Relaxed structures: LaTaO4

One point defect at a time was put into LaTaO4: O vacancy (4-fold site); La vacancy; Li interstitial. The perfect cell has 24 atoms. Its lattice was held, and the atoms relaxed.

A neutral O vacancy (4-fold site) in LaTaO4 (C2/c), 24-atom cell, relaxed in PBEsol:
23
Lattice="-0.2855 -5.6873 -3.9834 -0.2855 5.6873 -3.9834 7.176 0 0.1412" pbc="T T T"
O 0.383 -0.338 -7.148
Ta 5.807 1.079 -6.825
O 5.5 -2.29 -5.28
O 1.907 3.358 -5.296
La 0.572 -1.515 -4.987
O 5.898 0.343 -5.027
Ta 4.155 -1.076 -4.856
La 4.139 4.154 -4.878
O 2.345 0.364 -4.752
O 2.784 -2.317 -4.603
O 6.368 3.349 -4.521
O 0.261 -3.348 -3.362
O 3.837 2.347 -3.272
O 4.268 -0.305 -3.051
La 2.474 -4.168 -2.95
Ta 2.508 1.074 -2.94
O 0.645 -0.353 -2.765
La 6.066 1.524 -2.846
O 1.133 2.312 -2.609
O 4.692 -3.417 -2.521
O 2.615 0.333 -1.121
Ta 0.842 -1.093 -0.986
O 6.089 0.334 -0.622

A neutral La vacancy in LaTaO4 (C2/c), 24-atom cell, spin-polarized, relaxed in PBEsol:
23
Lattice="-0.2855 -5.6873 -3.9834 -0.2855 5.6873 -3.9834 7.176 0 0.1412" pbc="T T T"
O 0.295 -0.218 -7.188
Ta 5.699 1.032 -6.854
O 3.933 -0.33 -6.738
O 1.881 3.385 -5.26
O 5.231 -2.454 -5.191
O 5.759 0.322 -5.051
Ta 4.112 -0.936 -4.875
La 4.113 4.181 -4.876
O 2.466 0.322 -4.699
O 2.995 -2.455 -4.562
O 6.345 3.385 -4.49
O 3.856 2.318 -3.271
O 0.182 -3.393 -3.133
O 4.292 -0.33 -3.013
La 2.394 -4.17 -2.876
Ta 2.525 1.034 -2.896
La 6.119 1.517 -2.892
O 1.154 2.296 -2.777
O 0.755 -0.22 -2.704
O 4.657 -3.368 -2.497
O 2.644 0.348 -1.061
Ta 0.811 -1.04 -0.962
O 6.153 0.348 -0.723

A neutral Li interstitial in LaTaO4 (C2/c), 24-atom cell, spin-polarized, relaxed in PBEsol:
25
Lattice="-0.2855 -5.6873 -3.9834 -0.2855 5.6873 -3.9834 7.176 0 0.1412" pbc="T T T"
O 0.473 -0.404 -7.075
O 3.909 -0.404 -6.762
Ta 5.779 1.049 -6.847
O 1.958 3.395 -5.263
O 5.404 -2.311 -5.246
O 5.87 0.347 -5.038
Ta 4.058 -1.016 -4.891
La 0.391 -1.496 -4.823
O 2.318 0.328 -4.779
O 2.71 -2.292 -4.589
O 6.44 3.377 -4.465
O 0.239 -3.379 -3.282
O 3.763 2.387 -3.35
O 4.284 -0.256 -3.079
La 2.477 -4.158 -2.935
Ta 2.477 1.014 -2.935
La 6.065 1.626 -2.864
Li 2.477 3.675 -2.935
O 0.67 -0.256 -2.791
O 4.715 -3.379 -2.587
O 1.191 2.387 -2.519
O 2.636 0.328 -1.09
La 4.563 -1.496 -1.046
Ta 0.896 -1.016 -0.979
O 6.26 0.347 -0.69
